Relaxed structures: Sc6BiSb

In Sc6BiSb, every Sc atom was replaced by V, Zr or Hf. Each began in the structure of Sc6BiSb, and the atoms and the lattice relaxed within its symmetry.

Hf6BiSb (P-6m2), held on the lattice of Sc6BiSb, relaxed in PBE (Quantum ESPRESSO):
{"group": "P-6m2", "cell": {"a": 6.454, "c": 5.118}, "sites": [["Bi", "1d", "1/3", "2/3", 0.5], ["Hf", "3j", 0.1615, 0.3229, 0], ["Hf", "3k", 0.3285, 0.1643, 0.5], ["Sb", "1e", "2/3", "1/3", 0]]}
